Relaxed structures: AgCuHgSiS4

Films of AgCuHgSiS4 with (100) faces were cut to different thicknesses. Each has the bulk's composition, and bare surfaces. The in-plane lattice was held at the bulk's, and all atoms relaxed.

AgCuHgSiS4 (I-4), relaxed in r2SCAN+D3(BJ)-ATM:
{"group": "I-4", "cell": {"a": 5.554, "c": 10.6}, "sites": [["Ag", "2a", 0, 0, 0], ["Cu", "2b", 0, 0, 0.5], ["Hg", "2d", 0, 0.5, 0.75], ["S", "8g", 0.1973, 0.2659, 0.3725], ["Si", "2c", 0, 0.5, 0.25]]}

The (100) surface of AgCuHgSiS4 (I-4), 5.5 Å film, relaxed in r2SCAN:
16
Lattice="5.5742 0 0 0 10.6571 0 0 0 18.3543" pbc="T T F"
S 1.049 3.787 6.295
S 4.2 1.394 6.677
Si 5.552 2.636 7.61
Ag 2.786 4.778 7.608
Cu 2.845 0.526 8.169
Hg 5.561 8.106 8.64
S 0.987 1.322 9.128
S 4.697 4.093 9.108
S 1.8 6.65 9.226
S 3.664 9.422 9.246
Hg 2.8 2.777 9.714
Cu 5.516 5.855 10.185
Si 2.81 7.965 10.744
Ag 0.001 10.106 10.746
S 4.162 6.723 11.678
S 1.738 9.116 12.059

The (100) surface of AgCuHgSiS4 (I-4), 5.5 Å film, relaxed in PBEsol:
16
Lattice="5.5205 0 0 0 10.5677 0 0 0 18.3543" pbc="T T F"
S 1.095 3.757 6.313
S 4.167 1.375 6.667
Si 5.511 2.62 7.625
Ag 2.738 4.742 7.699
Cu 2.82 0.541 8.161
Hg 5.49 8.018 8.619
S 0.978 1.292 9.147
S 4.659 4.075 9.119
S 1.782 6.576 9.207
S 3.622 9.359 9.235
Hg 2.791 2.734 9.735
Cu 5.461 5.825 10.193
Si 2.77 7.904 10.729
Ag 0.022 10.025 10.655
S 4.114 6.658 11.687
S 1.666 9.041 12.041

The (100) surface of AgCuHgSiS4 (I-4), 5.5 Å film, relaxed in r2SCAN+D3(BJ)-ATM:
16
Lattice="5.5537 0 0 0 10.6008 0 0 0 18.3543" pbc="T T F"
S 1.031 3.782 6.298
S 4.171 1.386 6.67
Si 5.52 2.623 7.611
Ag 2.784 4.748 7.599
Cu 2.821 0.52 8.165
Hg 0.002 8.065 8.63
S 0.97 1.308 9.126
S 4.675 4.072 9.115
S 1.807 6.608 9.228
S 3.655 9.372 9.239
Hg 2.775 2.764 9.724
Cu 5.51 5.82 10.189
Si 2.81 7.923 10.743
Ag 5.547 10.048 10.755
S 4.16 6.686 11.684
S 1.746 9.082 12.057

The (100) surface of AgCuHgSiS4 (I-4), 8.3 Å film, relaxed in r2SCAN:
24
Lattice="5.5742 0 0 0 10.6571 0 0 0 21.1145" pbc="T T F"
S 4.243 1.695 6.58
S 0.572 4.626 6.665
Si 5.381 2.922 7.775
Hg 4.864 6.749 7.938
Ag 2.544 4.878 8.045
Cu 3.149 0.549 8.134
S 1.148 1.393 8.777
S 3.877 9.255 9.053
S 4.343 3.94 9.375
S 1.536 6.827 9.441
Hg 2.787 2.104 10.557
Cu 0 5.533 10.557
Si 2.787 8.153 10.557
Ag 0 10.44 10.557
S 1.231 3.94 11.739
S 4.038 6.827 11.673
S 1.697 9.255 12.062
S 4.426 1.393 12.338
Cu 2.425 0.549 12.98
Ag 3.03 4.878 13.07
Hg 0.71 6.749 13.177
Si 0.193 2.922 13.34
S 5.003 4.626 14.45
S 1.331 1.695 14.534

The (100) surface of AgCuHgSiS4 (I-4), 8.3 Å film, relaxed in PBEsol:
24
Lattice="5.5205 0 0 0 10.5677 0 0 0 21.1145" pbc="T T F"
S 4.211 1.666 6.592
S 0.565 4.629 6.727
Si 5.33 2.898 7.809
Hg 4.765 6.691 8.017
Ag 2.5 4.844 8.112
Cu 3.142 0.558 8.164
S 1.132 1.328 8.783
S 3.877 9.193 9.056
S 4.277 3.9 9.419
S 1.513 6.772 9.429
Hg 2.76 2.039 10.557
Cu 0 5.482 10.557
Si 2.76 8.107 10.557
Ag 0 10.375 10.557
S 1.244 3.9 11.696
S 4.008 6.772 11.685
S 1.643 9.193 12.059
S 4.389 1.328 12.331
Cu 2.379 0.558 12.951
Ag 3.021 4.844 13.002
Hg 0.755 6.691 13.098
Si 0.19 2.898 13.306
S 4.956 4.629 14.387
S 1.31 1.666 14.523

The (100) surface of AgCuHgSiS4 (I-4), 8.3 Å film, relaxed in r2SCAN+D3(BJ)-ATM:
24
Lattice="5.5537 0 0 0 10.6008 0 0 0 21.1145" pbc="T T F"
S 4.213 1.693 6.58
S 0.537 4.635 6.682
Si 5.343 2.914 7.784
Hg 4.816 6.726 7.962
Cu 3.13 0.536 8.136
Ag 2.514 4.835 8.061
S 1.132 1.378 8.77
S 3.871 9.199 9.05
S 4.312 3.913 9.396
S 1.523 6.799 9.437
Hg 2.777 2.057 10.557
Cu 0 5.499 10.557
Si 2.777 8.104 10.557
Ag 0 10.397 10.557
S 1.241 3.913 11.719
S 4.031 6.799 11.677
S 1.683 9.199 12.064
S 4.421 1.378 12.344
Cu 2.423 0.536 12.979
Ag 3.039 4.835 13.054
Hg 0.738 6.726 13.153
Si 0.21 2.914 13.33
S 5.017 4.635 14.432
S 1.341 1.693 14.534

The (100) surface of AgCuHgSiS4 (I-4), 11.0 Å film, relaxed in r2SCAN:
32
Lattice="5.5742 0 0 0 10.6571 0 0 0 23.8748" pbc="T T F"
S 1.187 4.002 6.531
Hg 4.776 5.841 6.553
S 4.211 1.681 6.709
Si 0.024 2.772 7.809
Cu 3.188 0.521 8.241
Ag 2.581 5.294 8.167
S 1.296 1.465 9.024
S 3.845 9.231 9.057
S 4.522 4.059 9.225
S 1.316 6.997 9.392
Ag 5.364 10.618 10.404
Si 2.709 8.148 10.479
Cu 0.042 5.54 10.557
Hg 2.784 2.768 10.696
S 3.996 6.814 11.627
S 1.651 9.506 11.802
S 1.136 4.178 12.073
S 4.365 1.486 12.248
Hg 0.004 8.097 13.179
Cu 2.745 0.211 13.317
Si 0.078 2.82 13.396
Ag 2.997 5.289 13.471
S 1.471 1.669 14.483
S 3.839 9.388 14.65
S 4.516 3.902 14.818
S 1.491 6.793 14.85
Cu 5.173 5.85 15.634
Ag 0.206 10.622 15.707
Si 2.763 8.1 16.066
S 4.15 7.01 17.166
Hg 3.585 0.513 17.322
S 1.6 9.33 17.344

The (100) surface of AgCuHgSiS4 (I-4), 11.0 Å film, relaxed in PBEsol:
32
Lattice="5.5205 0 0 0 10.5677 0 0 0 23.8748" pbc="T T F"
S 1.218 3.964 6.589
Hg 4.735 5.664 6.641
S 4.099 1.714 6.75
Si 0.002 2.746 7.862
Ag 2.537 5.252 8.236
Cu 3.175 0.525 8.317
S 1.266 1.419 9.063
S 3.862 9.154 9.072
S 4.465 4.065 9.275
S 1.297 6.959 9.389
Ag 5.3 10.548 10.446
Si 2.704 8.091 10.5
Cu 0.077 5.506 10.572
Hg 2.738 2.741 10.677
S 3.988 6.743 11.65
S 1.611 9.45 11.804
S 1.149 4.166 12.071
S 4.293 1.459 12.225
Hg 0.023 8.025 13.197
Cu 2.683 0.222 13.303
Si 0.057 2.808 13.375
Ag 2.981 5.264 13.429
S 1.463 1.675 14.485
S 3.816 9.349 14.6
S 4.419 3.87 14.803
S 1.495 6.703 14.812
Cu 5.106 5.808 15.558
Ag 0.223 10.536 15.639
Si 2.758 8.03 16.013
S 4.182 6.998 17.124
Hg 3.545 0.38 17.234
S 1.542 9.248 17.285

The (100) surface of AgCuHgSiS4 (I-4), 13.8 Å film, relaxed in r2SCAN:
40
Lattice="5.5742 0 0 0 10.6571 0 0 0 26.635" pbc="T T F"
S 1.173 3.974 6.503
Hg 4.79 5.876 6.55
S 4.203 1.648 6.672
Si 0.009 2.743 7.775
Ag 2.579 5.252 8.124
Cu 3.176 0.487 8.199
S 1.272 1.411 8.983
S 3.842 9.216 9.046
S 4.527 4.035 9.204
S 1.352 6.948 9.394
Ag 5.4 10.546 10.409
Si 2.728 8.122 10.478
Hg 2.776 2.721 10.589
Cu 0.039 5.527 10.551
S 4.07 6.855 11.635
S 1.665 9.447 11.819
S 1.114 4.088 12.044
S 4.303 1.427 12.216
Cu 2.787 0.09 13.318
Si 0 2.761 13.318
Ag 2.787 5.508 13.318
Hg 0 8.154 13.318
S 1.272 1.427 14.419
S 4.46 4.088 14.591
S 3.909 9.447 14.816
S 1.504 6.855 15
Hg 2.798 2.721 16.046
Cu 5.536 5.527 16.084
Si 2.846 8.122 16.157
Ag 0.174 10.546 16.226
S 4.222 6.948 17.241
S 1.048 4.035 17.431
S 1.732 9.216 17.589
S 4.302 1.411 17.652
Cu 2.398 0.487 18.436
Ag 2.995 5.252 18.511
Si 5.565 2.743 18.86
S 1.371 1.648 19.963
S 4.401 3.974 20.132
Hg 0.784 5.876 20.085

The (100) surface of AgCuHgSiS4 (I-4), 13.8 Å film, relaxed in PBEsol:
40
Lattice="5.5205 0 0 0 10.5677 0 0 0 26.635" pbc="T T F"
S 1.221 3.925 6.577
Hg 4.746 5.645 6.623
S 4.095 1.679 6.729
Si 5.517 2.711 7.846
Ag 2.539 5.222 8.213
Cu 3.159 0.495 8.291
S 1.244 1.367 9.048
S 3.86 9.144 9.077
S 4.474 4.044 9.261
S 1.32 6.92 9.4
Si 2.717 8.067 10.507
Ag 5.334 10.476 10.475
Hg 2.742 2.703 10.597
Cu 0.07 5.491 10.583
S 4.045 6.778 11.668
S 1.631 9.394 11.84
S 1.129 4.082 12.051
S 4.246 1.409 12.212
Cu 2.76 0.094 13.318
Si 0 2.751 13.318
Ag 2.76 5.473 13.318
Hg 0 8.079 13.318
S 1.275 1.409 14.423
S 4.391 4.082 14.584
S 3.889 9.394 14.795
S 1.475 6.778 14.967
Hg 2.778 2.703 16.038
Cu 5.45 5.491 16.052
Si 2.804 8.067 16.128
Ag 0.187 10.476 16.16
S 4.201 6.92 17.235
S 1.046 4.044 17.374
S 4.276 1.367 17.587
S 1.66 9.144 17.558
Cu 2.361 0.495 18.344
Ag 2.981 5.222 18.422
Si 0.004 2.711 18.789
S 1.425 1.679 19.906
Hg 0.775 5.645 20.012
S 4.3 3.925 20.058
